Relaxed structures: Fe5Pt4Pd

Films of Fe5Pt4Pd with (110) faces were cut to different thicknesses. Each has the bulk's composition, and bare surfaces. Indices refer to the conventional cell of the ordered crystal (P2/m). On the tetragonal axes of the simpler crystal in which Pd and Pt aren't told apart, (110) is of the type {523}. The in-plane lattice was held at the bulk's, and all atoms relaxed.

The (110) surface of Fe5Pt4Pd (P2/m), 4.6 Å film, spin-polarized, relaxed in PBEsol:
20
Lattice="10.964 -0.0157 0 -0.5563 5.2837 0 0 0 17.1716" pbc="T T F"
Pt 2.291 2.284 7
Fe 2.013 4.96 7.191
Pt 6.894 0.29 7.26
Pd 0.215 0.657 7.344
Fe 6.602 2.811 7.385
Fe 0.011 3.305 7.581
Pt 4.273 3.922 7.594
Fe 4.555 1.244 7.72
Pt 8.638 4.209 7.765
Fe 8.872 1.646 8.019
Fe 2.088 1.056 9.152
Pt 1.766 3.776 9.407
Fe 6.405 1.458 9.452
Pt 6.131 4.063 9.577
Fe 10.393 4.68 9.59
Pd 10.745 2.044 9.828
Fe 3.802 5.174 9.786
Pt 4.066 2.412 9.912
Fe 8.391 3.025 9.98
Pt 8.669 0.418 10.171

The (110) surface of Fe5Pt4Pd (P2/m), 4.6 Å film, spin-polarized, relaxed in r2SCAN:
20
Lattice="11.0718 0.0924 0 -0.5095 5.333 0 0 0 17.1716" pbc="T T F"
Pt 2.374 2.335 6.899
Fe 2.116 5.028 7.132
Pt 7.004 0.374 7.291
Pd 0.256 0.651 7.295
Fe 6.756 2.942 7.418
Fe 0.1 3.279 7.487
Pt 4.381 4.016 7.554
Fe 4.653 1.331 7.673
Pt 8.857 4.294 7.768
Fe 8.994 1.686 8.096
Fe 2.1 1.152 9.076
Pt 1.728 3.877 9.403
Fe 6.442 1.507 9.498
Pt 6.204 4.155 9.617
Fe 10.485 4.892 9.684
Fe 3.83 5.229 9.754
Pd 10.839 2.187 9.877
Pt 4.091 2.464 9.88
Fe 8.469 3.143 10.04
Pt 8.721 0.502 10.273

The (110) surface of Fe5Pt4Pd (P2/m), 6.9 Å film, spin-polarized, relaxed in PBEsol:
30
Lattice="10.964 -0.0157 0 -0.5563 5.2837 0 0 0 19.4798" pbc="T T F"
Pt 1.969 2.259 6.627
Fe 1.706 4.917 6.708
Pt 6.447 1.458 7.052
Fe 6.222 4.124 7.122
Pd 0.005 0.637 7.419
Fe -0.242 3.322 7.519
Pt 3.966 5.066 7.818
Fe 4.205 2.491 7.866
Fe 8.693 1.726 8.273
Pt 8.49 4.291 8.266
Fe 2.246 0.955 8.814
Pt 1.983 3.614 8.918
Fe 6.746 0.161 9.251
Pt 6.478 2.834 9.329
Pd -0.003 2.038 9.74
Fe -0.281 4.68 9.74
Pt 4.481 1.226 10.151
Fe 4.213 3.899 10.229
Pt 8.975 0.446 10.562
Fe 8.713 3.105 10.665
Fe 2.266 2.335 11.207
Pt 1.912 5.053 11.213
Fe 6.753 1.569 11.614
Pt 6.436 4.278 11.662
Fe 0.236 0.754 11.96
Pd -0.011 3.439 12.061
Pt 4.511 2.602 12.427
Fe 4.18 5.22 12.358
Fe 8.696 4.427 12.772
Pt 8.989 1.801 12.853

The (110) surface of Fe5Pt4Pd (P2/m), 6.9 Å film, spin-polarized, relaxed in r2SCAN:
30
Lattice="11.0718 0.0924 0 -0.5095 5.333 0 0 0 19.4798" pbc="T T F"
Pt 2.006 2.284 6.565
Fe 1.898 5.016 6.633
Pt 6.526 1.516 7.014
Fe 6.42 4.246 7.091
Pd 0.033 0.624 7.377
Fe -0.178 3.358 7.495
Fe 4.246 2.497 7.792
Pt 4.109 5.096 7.828
Fe 8.781 1.773 8.215
Pt 8.664 4.379 8.289
Fe 2.298 0.987 8.767
Pt 2.032 3.665 8.888
Fe 6.843 0.222 9.219
Pt 6.572 2.914 9.321
Pd 0.017 2.059 9.74
Fe -0.238 4.726 9.74
Pt 4.534 1.297 10.159
Fe 4.263 3.988 10.261
Pt 9.074 0.546 10.592
Fe 8.809 3.224 10.713
Pt 1.933 5.165 11.191
Fe 2.325 2.438 11.265
Fe 6.86 1.714 11.688
Pt 6.487 4.448 11.652
Fe 0.212 0.76 11.985
Pd 0.002 3.494 12.103
Fe 4.177 5.297 12.388
Pt 4.58 2.695 12.466
Fe 8.699 4.528 12.847
Pt 9.1 1.927 12.914

The (110) surface of Fe5Pt4Pd (P2/m), 9.2 Å film, spin-polarized, relaxed in PBEsol:
40
Lattice="10.964 -0.0157 0 -0.5563 5.2837 0 0 0 21.788" pbc="T T F"
Pt 1.944 2.293 6.614
Fe 1.698 4.947 6.704
Pt 6.461 1.458 7.058
Fe 6.178 4.103 7.119
Pd -0.014 0.667 7.417
Fe -0.273 3.345 7.555
Pt 3.956 5.1 7.817
Fe 4.187 2.5 7.869
Fe 8.683 1.747 8.339
Pt 8.448 4.34 8.26
Fe 2.246 0.977 8.806
Pt 1.981 3.623 8.887
Fe 6.755 0.185 9.28
Pt 6.465 2.841 9.312
Fe -0.288 4.692 9.711
Pd 0.004 2.035 9.753
Pt 4.484 1.24 10.173
Fe 4.224 3.909 10.201
Pt 9.011 0.437 10.622
Fe 8.722 3.098 10.605
Fe 2.235 2.321 11.183
Pt 1.945 4.982 11.166
Fe 6.733 1.51 11.587
Pt 6.473 4.179 11.615
Pd -0.012 3.4 12.035
Fe 0.281 0.743 12.077
Pt 4.491 2.578 12.476
Fe 4.202 5.234 12.508
Pt 8.975 1.796 12.901
Fe 8.71 4.442 12.982
Fe 2.274 3.672 13.449
Pt 2.508 1.079 13.528
Fe 6.769 2.919 13.919
Pt 7 0.318 13.971
Fe 0.266 2.09 14.233
Pd 0.006 4.768 14.371
Fe 4.778 1.316 14.669
Pt 4.495 3.961 14.73
Fe 9.258 0.472 15.084
Pt 9.012 3.126 15.174

The (110) surface of Fe5Pt4Pd (P2/m), 9.2 Å film, spin-polarized, relaxed in r2SCAN (doubtful: the cells may differ in a second way, such as a distortion that only some of them made, so their differences needn't come from the stated change):
40
Lattice="11.0718 0.0924 0 -0.5095 5.333 0 0 0 21.788" pbc="T T F"
Pt 2.044 2.292 6.542
Fe 2.023 5.017 6.662
Fe 6.498 3.939 6.839
Pt 6.706 1.283 7.007
Pd 0.083 0.645 7.353
Fe -0.184 3.386 7.518
Fe 4.317 2.233 7.674
Pt 4.306 4.873 7.838
Pt 8.579 4.51 8.185
Fe 8.827 1.884 8.302
Fe 2.363 0.944 8.731
Pt 2.116 3.603 8.87
Pt 6.465 3.015 9.178
Fe 6.894 0.338 9.357
Fe -0.221 4.668 9.628
Pd 0.093 2.004 9.754
Pt 4.527 1.304 10.145
Fe 4.277 3.964 10.334
Fe 8.814 3.172 10.513
Pt 9.18 0.493 10.654
Pt 1.938 5.09 11.134
Fe 2.304 2.412 11.275
Fe 6.841 1.619 11.454
Pt 6.591 4.279 11.643
Pd -0.048 3.487 12.034
Fe 0.267 0.823 12.16
Fe 4.224 5.245 12.431
Pt 4.652 2.568 12.61
Pt 9.002 1.98 12.918
Fe 8.755 4.639 13.057
Fe 2.291 3.699 13.486
Pt 2.538 1.073 13.603
Pt 6.811 0.71 13.95
Fe 6.8 3.35 14.114
Fe 0.229 2.105 14.27
Pd -0.037 4.846 14.435
Pt 4.412 4.301 14.781
Fe 4.62 1.645 14.949
Fe 9.094 0.567 15.126
Pt 9.074 3.291 15.246
